Relaxed structures: SnPtS4

Sheets with different numbers of (100) layers were taken from layered SnPtS4, stacked as in the bulk. Indices refer to the conventional cell of the ordered crystal (C2/m). On the hexagonal axes of the simpler crystal in which Sn and Pt aren't told apart, (100) is of the type {0001}. Each sheet stands free in vacuum, and its atoms and in-plane lattice relaxed.

A sheet of SnPtS4 (C2/m), 1 layer, relaxed in PBE+D3(BJ) (VASP):
6
Lattice="6.2244 0 0 0 3.6034 0 0 0 15.7708" pbc="T T F"
S 5.051 1.802 6.472
S 2.207 0 6.58
Sn 0 0 7.885
Pt 3.112 1.802 7.885
S 4.018 0 9.191
S 1.174 1.802 9.299

A sheet of SnPtS4 (C2/m), 2 layers, relaxed in PBE+D3(BJ) (VASP):
12
Lattice="6.24 0 0 0 3.6079 0 0 0 21.1951" pbc="T T F"
S 5.025 1.804 6.459
S 2.193 0 6.576
Sn 6.207 0 7.859
Pt 3.09 1.804 7.886
S 4.011 0 9.186
S 1.137 1.804 9.264
S 1.94 0 11.931
S 5.305 1.804 12.009
Pt 6.227 0 13.309
Sn 3.11 1.804 13.336
S 0.884 1.804 14.619
S 4.292 0 14.736

A sheet of SnPtS4 (C2/m), 4 layers, relaxed in PBE+D3(BJ) (VASP):
24
Lattice="6.2497 0 0 0 3.6116 0 0 0 32.0439" pbc="T T F"
S 5.015 1.806 6.478
S 2.181 0 6.595
Sn 6.2 0 7.875
Pt 3.078 1.806 7.903
S 4.001 0 9.202
S 1.122 1.806 9.275
S 1.896 0 11.924
S 5.286 1.806 12.007
Pt 6.197 0 13.313
Sn 3.072 1.806 13.312
S 0.86 1.806 14.619
S 4.248 0 14.7
S 4.997 1.806 17.344
S 2.135 0 17.424
Sn 6.173 0 18.731
Pt 3.048 1.806 18.731
S 3.959 0 20.036
S 1.099 1.806 20.12
S 1.873 0 22.768
S 5.244 1.806 22.842
Pt 6.167 0 24.141
Sn 3.045 1.806 24.169
S 0.814 1.806 25.449
S 4.23 0 25.566
